Relaxed structures: BaIrPb

In BaIrPb at 4 GPa, every Ba atom was replaced by Sr or Eu. Each began in the structure of BaIrPb, and the atoms and the lattice relaxed at 4 GPa within its symmetry.

BaIrPb (P4/nmm), at 4 GPa, relaxed in PBEsol (VASP):
{"group": "P4/nmm", "origin": 2, "cell": {"a": 4.522, "c": 7.665}, "sites": [["Ba", "2c", 0.25, 0.25, 0.6806], ["Ir", "2a", 0.25, 0.75, 0], ["Pb", "2c", 0.25, 0.25, 0.1994]]}

SrIrPb (P4/nmm), at 4 GPa, relaxed in PBEsol (VASP):
{"group": "P4/nmm", "origin": 2, "cell": {"a": 4.471, "c": 7.261}, "sites": [["Ir", "2a", 0.25, 0.75, 0], ["Pb", "2c", 0.25, 0.25, 0.2187], ["Sr", "2c", 0.25, 0.25, 0.6903]]}

SrIrPb (P4/nmm), at 4 GPa, relaxed in r2SCAN (VASP):
{"group": "P4/nmm", "origin": 2, "cell": {"a": 4.525, "c": 7.304}, "sites": [["Ir", "2a", 0.25, 0.75, 0], ["Pb", "2c", 0.25, 0.25, 0.2165], ["Sr", "2c", 0.25, 0.25, 0.6921]]}

EuIrPb (P4/nmm), at 4 GPa, spin-polarized, relaxed in PBEsol (VASP):
{"group": "P4/nmm", "origin": 2, "cell": {"a": 4.412, "c": 7.03}, "sites": [["Eu", "2c", 0.25, 0.25, 0.7009], ["Ir", "2a", 0.25, 0.75, 0], ["Pb", "2c", 0.25, 0.25, 0.2382]]}

EuIrPb (P4/nmm), at 4 GPa, spin-polarized, relaxed in r2SCAN (VASP):
{"group": "P4/nmm", "origin": 2, "cell": {"a": 4.467, "c": 7.12}, "sites": [["Eu", "2c", 0.25, 0.25, 0.6984], ["Ir", "2a", 0.25, 0.75, 0], ["Pb", "2c", 0.25, 0.25, 0.2313]]}
